Relaxed structures: NbAl12

In NbAl12, every Nb atom was replaced by Ti, Ta or W. Each began in the structure of NbAl12, and the atoms and the lattice relaxed within its symmetry.

NbAl12 (Im-3), relaxed in revTPSS (VASP):
{"group": "Im-3", "cell": {"a": 7.602}, "sites": [["Al", "24g", 0, 0.3117, 0.1848], ["Nb", "2a", 0, 0, 0]]}

TiAl12 (Im-3), relaxed in PBE (GPAW):
{"group": "Im-3", "cell": {"a": 7.648}, "sites": [["Al", "24g", 0, 0.3105, 0.1854], ["Ti", "2a", 0, 0, 0]]}

TiAl12 (Im-3), relaxed in revTPSS (VASP):
{"group": "Im-3", "cell": {"a": 7.581}, "sites": [["Al", "24g", 0, 0.3114, 0.1842], ["Ti", "2a", 0, 0, 0]]}

TaAl12 (Im-3), relaxed in revTPSS (VASP):
{"group": "Im-3", "cell": {"a": 7.599}, "sites": [["Al", "24g", 0, 0.3118, 0.1849], ["Ta", "2a", 0, 0, 0]]}

WAl12 (Im-3), relaxed in revTPSS (VASP):
{"group": "Im-3", "cell": {"a": 7.529}, "sites": [["Al", "24g", 0, 0.3097, 0.1849], ["W", "2a", 0, 0, 0]]}
